Relaxed structures: IrBiO4

Films of IrBiO4 with (001) faces were cut to different thicknesses. Each has the bulk's composition, and bare surfaces. Indices refer to the conventional cell of the ordered crystal (P21/c). The in-plane lattice was held at the bulk's, and all atoms relaxed.

IrBiO4 (P21/c), relaxed in PBEsol:
{"group": "P2_1/c", "cell": {"a": 7.502, "b": 5.47, "c": 7.406, "beta": 99.49}, "sites": [["Bi", "4e", 0.1675, 0.224, 0.3884], ["Ir", "4e", 0.3379, 0.7314, 0.2014], ["O", "4e", 0.1146, 0.5367, 0.1807], ["O", "4e", 0.187, 0.0085, 0.1263], ["O", "4e", 0.3384, 0.6352, 0.9482], ["O", "4e", 0.4368, 0.0894, 0.7999]]}

IrBiO4 (P21/c), relaxed in r2SCAN+D3(BJ):
{"group": "P2_1/c", "cell": {"a": 7.483, "b": 5.465, "c": 7.404, "beta": 99.46}, "sites": [["Bi", "4e", 0.1695, 0.2255, 0.3861], ["Ir", "4e", 0.3368, 0.7316, 0.2007], ["O", "4e", 0.1122, 0.5379, 0.1826], ["O", "4e", 0.1871, 0.011, 0.1244], ["O", "4e", 0.338, 0.6335, 0.9478], ["O", "4e", 0.4359, 0.0903, 0.8004]]}

The (001) surface of IrBiO4 (P21/c), 3.7 Å film, relaxed in r2SCAN:
12
Lattice="7.5163 0 0 0 5.4785 0 0 0 15.8953" pbc="T T F"
O 2.471 3.517 6.278
Bi 1.237 1.47 6.961
O 6.445 5.455 7.317
O 6.731 2.491 7.429
O 3.656 0.581 7.487
Ir 2.864 4.151 7.913
Ir 5.264 1.412 7.983
O 4.472 3.32 8.408
O 1.396 5.231 8.467
O 1.683 2.716 8.578
Bi 6.891 4.209 8.934
O 5.656 0.778 9.617

The (001) surface of IrBiO4 (P21/c), 3.7 Å film, relaxed in PBEsol:
12
Lattice="7.5024 0 0 0 5.47 0 0 0 15.8953" pbc="T T F"
O 2.458 3.488 6.306
Bi 1.23 1.499 6.986
O 6.399 5.467 7.258
O 6.755 2.498 7.444
O 3.629 0.527 7.586
Ir 2.864 4.159 7.938
Ir 5.249 1.424 7.957
O 4.484 3.262 8.309
O 1.358 5.233 8.451
O 1.714 2.732 8.638
Bi 6.883 4.234 8.909
O 5.655 0.753 9.589

The (001) surface of IrBiO4 (P21/c), 3.7 Å film, relaxed in r2SCAN+D3(BJ):
12
Lattice="7.4828 0 0 0 5.4644 0 0 0 15.8953" pbc="T T F"
O 2.456 3.511 6.277
Bi 1.232 1.458 6.954
O 6.426 5.438 7.321
O 6.696 2.489 7.414
O 3.638 0.584 7.47
Ir 2.849 4.14 7.912
Ir 5.243 1.408 7.983
O 4.454 3.317 8.425
O 1.396 5.221 8.482
O 1.665 2.706 8.574
Bi 6.859 4.19 8.942
O 5.636 0.779 9.619

The (001) surface of IrBiO4 (P21/c), 7.3 Å film, relaxed in r2SCAN:
24
Lattice="7.5163 0 0 0 5.4785 0 0 0 19.5482" pbc="T T F"
O 2.293 3.553 6.579
Bi 1.436 1.551 6.959
O 6.1 5.46 6.994
O 3.478 0.483 7.533
O 6.923 2.4 7.581
Ir 5.211 1.407 7.748
O 4.454 3.105 8.205
Ir 2.857 4.155 8.289
O 1.224 5.227 8.509
Bi 6.8 4.216 8.793
O 1.829 2.562 8.875
O 5.402 0.625 9.459
O 3.338 4.853 10.089
O 6.91 2.916 10.673
Bi 1.94 1.262 10.755
O 7.515 0.252 11.039
Ir 5.883 1.323 11.259
O 4.285 2.373 11.343
Ir 3.529 4.071 11.8
O 1.816 3.078 11.967
O 5.262 4.996 12.016
O 2.639 0.019 12.554
Bi 7.304 3.927 12.589
O 6.446 1.925 12.969

The (001) surface of IrBiO4 (P21/c), 7.3 Å film, relaxed in PBEsol:
24
Lattice="7.5024 0 0 0 5.47 0 0 0 19.5482" pbc="T T F"
O 2.287 3.61 6.58
Bi 1.449 1.592 6.955
O 6.145 5.469 7.033
O 3.507 0.505 7.518
O 6.905 2.432 7.524
Ir 5.231 1.428 7.765
O 4.456 3.122 8.196
Ir 2.877 4.189 8.29
O 1.262 5.287 8.525
Bi 6.83 4.228 8.809
O 1.816 2.639 8.881
O 5.375 0.606 9.471
O 3.348 4.864 10.077
Bi 1.893 1.243 10.739
O 6.908 2.831 10.667
O 7.461 0.183 11.023
Ir 5.846 1.281 11.258
O 4.267 2.348 11.352
Ir 3.492 4.042 11.784
O 1.818 3.038 12.024
O 5.216 4.965 12.03
O 2.578 0.001 12.516
Bi 7.275 3.878 12.593
O 6.437 1.86 12.968

The (001) surface of IrBiO4 (P21/c), 7.3 Å film, relaxed in r2SCAN+D3(BJ):
24
Lattice="7.4828 0 0 0 5.4644 0 0 0 19.5482" pbc="T T F"
O 2.296 3.553 6.583
Bi 1.437 1.551 6.955
O 6.089 5.448 6.993
O 3.469 0.49 7.536
O 6.903 2.406 7.573
Ir 5.2 1.412 7.745
O 4.453 3.112 8.216
Ir 2.848 4.155 8.296
O 1.221 5.23 8.516
Bi 6.767 4.21 8.802
O 1.825 2.562 8.878
O 5.376 0.62 9.451
O 3.324 4.845 10.097
Bi 1.933 1.255 10.746
O 6.876 2.903 10.671
O 7.479 0.235 11.032
Ir 5.852 1.31 11.253
O 4.247 2.352 11.332
Ir 3.501 4.053 11.803
O 1.798 3.058 11.976
O 5.232 4.975 12.012
O 2.611 0.017 12.555
Bi 7.264 3.914 12.594
O 6.404 1.912 12.966

The (001) surface of IrBiO4 (P21/c), 11.0 Å film, relaxed in r2SCAN:
36
Lattice="7.5163 0 0 0 5.4785 0 0 0 23.201" pbc="T T F"
O 2.442 3.64 6.594
O 6.219 0.04 7.026
Bi 1.47 1.609 6.959
O 6.97 2.473 7.502
O 3.569 0.528 7.644
Ir 5.296 1.459 7.785
O 4.595 3.212 8.232
Ir 2.926 4.247 8.292
O 1.271 5.334 8.463
O 1.881 2.62 8.82
Bi 6.803 4.231 8.791
O 5.307 0.552 9.483
O 3.102 4.652 10.198
Bi 2.003 1.222 10.639
O 6.886 2.771 10.599
O 7.487 0.191 11.048
O 4.174 2.288 11.146
Ir 5.841 1.249 11.225
Ir 3.51 3.988 11.976
O 5.177 5.027 12.055
O 1.864 2.931 12.153
O 2.465 0.032 12.602
Bi 7.348 3.961 12.562
O 6.249 1.912 13.003
O 4.044 3.291 13.718
Bi 2.548 1.492 14.41
O 7.47 5.359 14.381
O 0.564 2.595 14.738
Ir 6.425 1.508 14.909
O 4.756 0.473 14.969
Ir 4.055 4.198 15.416
O 5.782 3.267 15.557
O 2.381 5.213 15.699
O 3.132 2.78 16.175
Bi 0.364 4.348 16.242
O 6.909 0.9 16.607

The (001) surface of IrBiO4 (P21/c), 11.0 Å film, relaxed in PBEsol:
36
Lattice="7.5024 0 0 0 5.47 0 0 0 23.201" pbc="T T F"
O 2.41 3.646 6.59
Bi 1.476 1.626 6.948
O 6.21 0.04 7.044
O 6.932 2.483 7.459
O 3.564 0.526 7.64
Ir 5.292 1.46 7.788
O 4.538 3.173 8.232
Ir 2.919 4.237 8.301
O 1.287 5.338 8.488
O 1.83 2.659 8.832
Bi 6.824 4.223 8.814
O 5.294 0.543 9.499
O 3.115 4.653 10.208
Bi 1.989 1.208 10.625
O 6.886 2.741 10.605
O 7.457 0.171 11.027
O 4.171 2.289 11.129
Ir 5.823 1.237 11.22
Ir 3.511 3.972 11.981
O 5.162 5.024 12.072
O 1.877 2.906 12.174
O 2.448 0.006 12.596
Bi 7.345 3.943 12.576
O 6.218 1.918 12.993
O 4.04 3.278 13.702
Bi 2.509 1.488 14.387
O 0.002 5.394 14.369
O 0.544 2.603 14.713
Ir 6.414 1.502 14.9
O 4.795 0.437 14.969
Ir 4.041 4.195 15.413
O 5.77 3.261 15.561
O 2.402 5.218 15.742
O 3.124 2.775 16.157
Bi 0.355 4.361 16.253
O 6.923 0.911 16.611

The (001) surface of IrBiO4 (P21/c), 11.0 Å film, relaxed in r2SCAN+D3(BJ):
36
Lattice="7.4828 0 0 0 5.4644 0 0 0 23.201" pbc="T T F"
O 2.428 3.636 6.599
O 6.202 0.036 7.032
Bi 1.47 1.605 6.955
O 6.942 2.475 7.494
O 3.554 0.53 7.647
Ir 5.28 1.456 7.787
O 4.576 3.203 8.243
Ir 2.912 4.238 8.302
O 1.264 5.33 8.476
O 1.866 2.616 8.825
Bi 6.777 4.218 8.805
O 5.282 0.543 9.483
O 3.088 4.643 10.205
Bi 1.993 1.218 10.634
O 6.867 2.758 10.595
O 7.456 0.18 11.041
O 4.155 2.283 11.139
Ir 5.817 1.242 11.221
Ir 3.493 3.974 11.98
O 5.154 5.016 12.062
O 1.853 2.912 12.16
O 2.442 0.026 12.606
Bi 7.316 3.951 12.568
O 6.222 1.91 12.996
O 4.027 3.276 13.718
Bi 2.532 1.486 14.397
O 7.444 5.348 14.376
O 0.563 2.597 14.725
Ir 6.397 1.505 14.899
O 4.733 0.471 14.958
Ir 4.029 4.188 15.414
O 5.756 3.262 15.554
O 2.367 5.207 15.707
O 3.108 2.768 16.169
Bi 0.356 4.338 16.246
O 6.882 0.903 16.602
